NbTe5 (Cmcm)

The starting structure is a calculated one from the Open Quantum Materials Database.

Structure relaxed by r2SCAN+D3(BJ) in our DFT code. Also run on that structure: the hybrid HSE06+D3(BJ) (our DFT code) and LDA (VASP). Relaxed separately: rVV10 (our DFT code).

Computing times, on virtual CPUs of a shared AMD EPYC server
Method | k-points | One run
r2SCAN+D3(BJ) (our DFT code) | 8×8×2 | 81 s on 2 CPUs
r2SCAN+D3(BJ) (VASP) | 8×8×2 | not given
rVV10 (our DFT code) | 8×8×2 | 56 s on 2 CPUs
LDA (VASP) | 8×8×2 | not given
SCAN+rVV10 (VASP) | 8×8×2 | not given
r2SCAN+SOC (our DFT code) | 8×8×2 | 75 s on 6 CPUs
HSE06+D3(BJ) (our DFT code) | 8×8×2 | 80 s on 12 CPUs
One run is the wall time to compute the 12-atom cell from scratch, at fixed geometry with those k-points, plus any analysis of its bands, orbitals and charges, which differs between methods.

HSE06+D3(BJ) tends to make a metal's bands too wide and its moments too large, so a GGA is often nearer to measurement. The density of states is a broadened average over interpolated bands, and can be 20% or more from the value at the Fermi level itself.

The crystal is orthorhombic (Cmcm). Its primitive cell in extended XYZ format, in Å:
12
Lattice="-3.8009 0 0 -1.9005 7.1909 0 0 0 -13.8842" pbc="T T T"
Nb -3.801 2.873 -10.413
Nb -1.9 4.318 -3.471
Te -1.9 4.999 -10.413
Te -3.801 2.192 -3.471
Te -3.801 4.279 -12.961
Te -1.9 2.912 -0.923
Te -1.9 2.912 -6.019
Te -3.801 4.279 -7.865
Te -3.801 6.025 -4.833
Te -1.9 1.166 -9.051
Te -1.9 1.166 -11.775
Te -3.801 6.025 -2.109

At 0 K, rVV10 finds no imaginary vibration at the zone centre.

Formation energy (eV/atom): r2SCAN+D3(BJ) gives −0.251, rVV10 gives −0.154
Volume per atom (Å³): r2SCAN+D3(BJ) gives 31.62, rVV10 gives 32.61
Bulk modulus (GPa): rVV10 gives 24
Density of states within 0.4 eV of E_F (states/eV per atom): r2SCAN+D3(BJ) gives 0.45, HSE06+D3(BJ) gives 0.38, rVV10 gives 0.55, LDA gives 0.50
Shear modulus (GPa): rVV10 gives 10
Highest phonon at Γ (cm⁻¹): rVV10 gives 226

It has no band gap in r2SCAN+D3(BJ), and the states at the Fermi level are mainly Te p and Nb d. It has none in HSE06+D3(BJ) either.